Computed properties of ZrSnS4 (P21/m)

The starting structure is that of ZrS2 (P-3m1), with 1/2 of the Zr replaced by Sn in one ordered arrangement.

We optimised the atoms and lattice with plane-wave HSE06+D3 in VASP, keeping the symmetry. For comparison we relaxed it with r2SCAN+D3(BJ) (our DFT code) and the machine-learned potential MACE-MPA-0+D3(BJ).

Computing times, on virtual CPUs of a shared AMD EPYC server
Method | k-points | One run
HSE06+D3 (VASP) | 3×5×2 | not given
r2SCAN+D3(BJ) (our DFT code) | 4×6×2 | 42 s on 1 CPU
r2SCAN+rVV10 (VASP) | 4×6×2 | not given
TASK (VASP) | 4×6×2 | not given
HISS (our DFT code) | 3×5×2 | 69 s on 2 CPUs
MACE-MPA-0+D3(BJ) | n/a | under 1 s on 1 CPU
One run is the wall time to compute the 12-atom cell from scratch, at fixed geometry with those k-points, plus any analysis of its bands, orbitals and charges, which differs between methods. Semilocal runs correct the energies, forces and stresses of HSE06+D3 (VASP) and HISS (our DFT code) for a coarse k-mesh, and a single run's time leaves them out.

The formation energy's elemental references include the S8 molecule. HSE06+D3 (VASP): In tests on layered crystals, this functional mostly had a layer's own lattice within 1%, but put the layers 2 to 3% too far apart. The HSE06+D3 k-mesh is coarse, which can put its gap about 0.05 eV off.

data_ZrSnS4
_symmetry_space_group_name_H-M 'P21/m'
_symmetry_Int_Tables_number 11
_cell_length_a 6.071
_cell_length_b 3.646
_cell_length_c 12.726
_cell_angle_alpha 90
_cell_angle_beta 90.6
_cell_angle_gamma 90
loop_
_atom_site_label
_atom_site_fract_x
_atom_site_fract_y
_atom_site_fract_z
S1 0.2383 0.75 0.4584
S2 0.2303 0.25 0.7104
S3 0.2527 0.25 0.2102
S4 0.7695 0.25 0.0476
Zr1 0.0248 0.75 0.1232
Sn1 0.0016 0.75 0.6244

Property | HSE06+D3 | r2SCAN+D3(BJ) | MACE-MPA-0+D3(BJ)
Band gap (eV) | 1.93 | 1.21 | n/a
Formation energy (eV/atom) | n/a | −1.212 | −1.072
Volume per atom (Å³) | 23.47 | 23.02 | 22.38
Bulk modulus (GPa) | n/a | n/a | 45
Harmonic-mean electron mass (m_e) | n/a | 0.814 | n/a

In HSE06+D3 the gap is indirect; the valence edge is mainly S p. Local-orbital LDA in the program CP2K disagrees on the band gap, giving 0.48 eV. rVV10 in our DFT code disagrees on the band gap, giving 0.71 eV.

At 0 K, rVV10 in our DFT code finds no imaginary vibration at the zone centre.